Relaxed structures: ScCu2In

Films of ScCu2In with (110) faces were cut to different thicknesses. Each has the bulk's composition, and bare surfaces. The in-plane lattice was held at the bulk's, and all atoms relaxed.

The (110) surface of ScCu2In (Fm-3m), 4.5 Å film, relaxed in PBE (VASP):
8
Lattice="4.5463 0 0 0 6.4295 0 0 0 15.273" pbc="T T F"
Cu 0 1.432 6.32
In 2.273 3.215 6.329
Cu 0 4.997 6.32
Sc 2.273 0 6.937
Sc 0 3.215 8.336
In 0 0 8.944
Cu 2.273 1.783 8.953
Cu 2.273 4.647 8.953

The (110) surface of ScCu2In (Fm-3m), 6.8 Å film, relaxed in PBE (VASP):
12
Lattice="4.5463 0 0 0 6.4295 0 0 0 17.546" pbc="T T F"
In 2.273 3.215 6.437
Sc 2.273 0 6.541
Cu 0 1.626 6.515
Cu 0 4.804 6.515
In 0 0 8.773
Cu 2.273 1.608 8.773
Sc 0 3.215 8.773
Cu 2.273 4.822 8.773
Sc 2.273 0 11.005
Cu 0 1.626 11.031
Cu 0 4.804 11.031
In 2.273 3.215 11.109

The (110) surface of ScCu2In (Fm-3m), 9.1 Å film, relaxed in PBE (VASP):
16
Lattice="4.5463 0 0 0 6.4295 0 0 0 19.819" pbc="T T F"
Sc 2.273 0 6.428
In 2.273 3.215 6.438
Cu 0 1.552 6.593
Cu 0 4.878 6.593
Cu 2.273 1.561 8.682
Cu 2.273 4.868 8.682
Sc 0 3.215 8.788
In 0 0 8.865
Sc 2.273 0 11.031
In 2.273 3.215 10.954
Cu 0 1.654 11.137
Cu 0 4.776 11.137
Cu 2.273 1.663 13.226
Cu 2.273 4.767 13.226
In 0 0 13.381
Sc 0 3.215 13.391
